Relaxed structures: PtSi

A uniaxial stress strained PtSi along [001]. Positive strain is tensile. The atoms and the rest of the lattice relaxed, so that the only stress is the imposed one.

PtSi (Pnma), +1% uniaxial strain along [001], relaxed in PBEsol (GPAW):
{"group": "Pnma", "cell": {"a": 5.577, "b": 3.592, "c": 5.987}, "sites": [["Pt", "4c", 0.0019, 0.75, 0.192], ["Si", "4c", 0.1781, 0.25, 0.4172]]}

PtSi (Pnma), +2% uniaxial strain along [001], relaxed in PBEsol (GPAW):
{"group": "Pnma", "cell": {"a": 5.563, "b": 3.577, "c": 6.046}, "sites": [["Pt", "4c", 0.0021, 0.75, 0.1922], ["Si", "4c", 0.1786, 0.25, 0.4184]]}

PtSi (Pnma), +3% uniaxial strain along [001], relaxed in PBEsol (GPAW):
{"group": "Pnma", "cell": {"a": 5.549, "b": 3.562, "c": 6.106}, "sites": [["Pt", "4c", 0.0024, 0.75, 0.1925], ["Si", "4c", 0.1792, 0.25, 0.4195]]}

PtSi (Pnma), +3% uniaxial strain along [001], other dimensions held, relaxed in PBEsol (GPAW):
{"group": "Pnma", "cell": {"a": 5.59, "b": 3.608, "c": 6.106}, "sites": [["Pt", "4c", 0.0048, 0.75, 0.1933], ["Si", "4c", 0.1803, 0.25, 0.4179]]}
